Relaxed structures: HgIn2

The outermost plane of Hg on both faces of a (100) film of HgIn2 was replaced by Zn, Ag or Au. The film has 15 atoms in its cell. They relaxed, at the in-plane lattice that an earlier step gave it.

A (100) film of HgIn2, about 9 Å thick, relaxed in PBEsol (VASP):
15
Lattice="12.5877 0 0 0 3.4197 0 0 0 19.8489" pbc="T T F"
Hg 6.294 1.71 6.466
In 2.14 1.71 6.558
In 10.447 1.71 6.558
Hg 0 0 8.012
In 4.27 0 8.228
In 8.318 0 8.228
In 1.893 1.71 9.924
Hg 6.294 1.71 9.924
In 10.694 1.71 9.924
In 4.27 0 11.621
In 8.318 0 11.621
Hg 0 0 11.837
In 2.14 1.71 13.29
In 10.447 1.71 13.29
Hg 6.294 1.71 13.383

A (100) film of HgIn2, about 9 Å thick, with Zn for the outermost Hg, relaxed in PBEsol (VASP):
15
Lattice="12.5877 0 0 0 3.4197 0 0 0 19.8983" pbc="T T F"
In 1.614 1.71 6.495
In 10.974 1.71 6.495
Zn 6.294 1.71 7.275
In 4.101 0 7.573
In 8.487 0 7.573
Hg 0 0 8.515
In 2.528 1.71 9.949
Hg 6.294 1.71 9.949
In 10.06 1.71 9.949
Hg 0 0 11.383
In 4.101 0 12.325
In 8.487 0 12.325
Zn 6.294 1.71 12.624
In 1.614 1.71 13.403
In 10.974 1.71 13.403

A (100) film of HgIn2, about 9 Å thick, with Ag for the outermost Hg, relaxed in PBEsol (VASP):
15
Lattice="12.5877 0 0 0 3.4197 0 0 0 19.8983" pbc="T T F"
In 1.686 1.71 6.518
In 10.902 1.71 6.518
Ag 6.294 1.71 7.16
In 4.106 0 7.722
In 8.482 0 7.722
Hg 0 0 8.493
In 2.453 1.71 9.949
Hg 6.294 1.71 9.949
In 10.134 1.71 9.949
Hg 0 0 11.405
In 4.106 0 12.176
In 8.482 0 12.176
Ag 6.294 1.71 12.738
In 1.686 1.71 13.38
In 10.902 1.71 13.38

A (100) film of HgIn2, about 9 Å thick, with Au for the outermost Hg, relaxed in PBEsol (VASP):
15
Lattice="12.5877 0 0 0 3.4197 0 0 0 19.8983" pbc="T T F"
In 1.688 1.71 6.542
In 10.9 1.71 6.542
Au 6.294 1.71 7.158
In 4.154 0 7.521
In 8.434 0 7.521
Hg 0 0 8.515
In 2.623 1.71 9.949
Hg 6.294 1.71 9.949
In 9.965 1.71 9.949
Hg 0 0 11.383
In 4.154 0 12.377
In 8.434 0 12.377
Au 6.294 1.71 12.741
In 1.688 1.71 13.356
In 10.9 1.71 13.356
